Relaxed structures: KNa2YCl6

In KNa2YCl6, every K atom was replaced by Rb, Ag or Cs. Each began in the structure of KNa2YCl6, and the atoms and the lattice relaxed within its symmetry.

RbNa2YCl6 (R3), relaxed in LDA (GPAW):
{"group": "R3", "cell": {"a": 6.954, "c": 18.841}, "sites": [["Cl", "9b", 0.0069, 0.3495, 0.2201], ["Cl", "9b", 0.0182, 0.5875, 0.0588], ["Na", "3a", 0, 0, 0.2869], ["Na", "3a", 0, 0, 0.8057], ["Rb", "3a", 0, 0, 0.0098], ["Y", "3a", 0, 0, 0.4825]]}

RbNa2YCl6 (R3), relaxed in r2SCAN (our DFT code):
{"group": "R3", "cell": {"a": 7.165, "c": 19.529}, "sites": [["Cl", "9b", 0.0162, 0.3446, 0.1148], ["Cl", "9b", 0.0945, 0.7386, 0.2722], ["Na", "3a", 0, 0, 0.1958], ["Na", "3a", 0, 0, 0.7119], ["Rb", "3a", 0, 0, 0.9922], ["Y", "3a", 0, 0, 0.5172]]}

AgNa2YCl6 (R3), relaxed in LDA (GPAW):
{"group": "R3", "cell": {"a": 6.743, "c": 17.874}, "sites": [["Ag", "3a", 0, 0, 0.9957], ["Cl", "9b", 0.0373, 0.6773, 0.0602], ["Cl", "9b", 0.0398, 0.3448, 0.5609], ["Na", "3a", 0, 0, 0.2844], ["Na", "3a", 0, 0, 0.7923], ["Y", "3a", 0, 0, 0.486]]}

AgNa2YCl6 (R3), relaxed in r2SCAN (our DFT code):
{"group": "R3", "cell": {"a": 6.915, "c": 18.557}, "sites": [["Ag", "3a", 0, 0, 0.9954], ["Cl", "9b", 0.0349, 0.3404, 0.5592], ["Cl", "9b", 0.0375, 0.674, 0.0613], ["Na", "3a", 0, 0, 0.2859], ["Na", "3a", 0, 0, 0.794], ["Y", "3a", 0, 0, 0.4853]]}

CsNa2YCl6 (R3), relaxed in LDA (GPAW):
{"group": "R3", "cell": {"a": 6.953, "c": 19.172}, "sites": [["Cl", "9b", 0.0006, 0.3211, 0.5509], ["Cl", "9b", 0.0117, 0.5461, 0.057], ["Cs", "3a", 0, 0, 0.0214], ["Na", "3a", 0, 0, 0.2869], ["Na", "3a", 0, 0, 0.8097], ["Y", "3a", 0, 0, 0.4801]]}

AgNa2YCl6 (R3), held on the lattice of KNa2YCl6, relaxed in PBEsol (our DFT code):
{"group": "R3", "cell": {"a": 7.091, "c": 19.189}, "sites": [["Ag", "3a", 0, 0, 0.0662], ["Cl", "9b", 0.0077, 0.3244, 0.5434], ["Cl", "9b", 0.0423, 0.6707, 0.0564], ["Na", "3a", 0, 0, 0.2798], ["Na", "3a", 0, 0, 0.797], ["Y", "3a", 0, 0, 0.4795]]}

AgNa2YCl6 (R3), held on the lattice of KNa2YCl6, relaxed in LDA (GPAW):
{"group": "R3", "cell": {"a": 6.918, "c": 18.598}, "sites": [["Ag", "3a", 0, 0, 0.0569], ["Cl", "9b", 0.0009, 0.3511, 0.2143], ["Cl", "9b", 0.0011, 0.7056, 0.3883], ["Na", "3a", 0, 0, 0.2798], ["Na", "3a", 0, 0, 0.796], ["Y", "3a", 0, 0, 0.4816]]}

AgNa2YCl6 (R3), held on the lattice of KNa2YCl6, relaxed in r2SCAN (our DFT code):
{"group": "R3", "cell": {"a": 7.107, "c": 19.326}, "sites": [["Ag", "3a", 0, 0, 0.9072], ["Cl", "9b", 0.0005, 0.344, 0.129], ["Cl", "9b", 0.0403, 0.6716, 0.2791], ["Na", "3a", 0, 0, 0.2056], ["Na", "3a", 0, 0, 0.7164], ["Y", "3a", 0, 0, 0.5249]]}
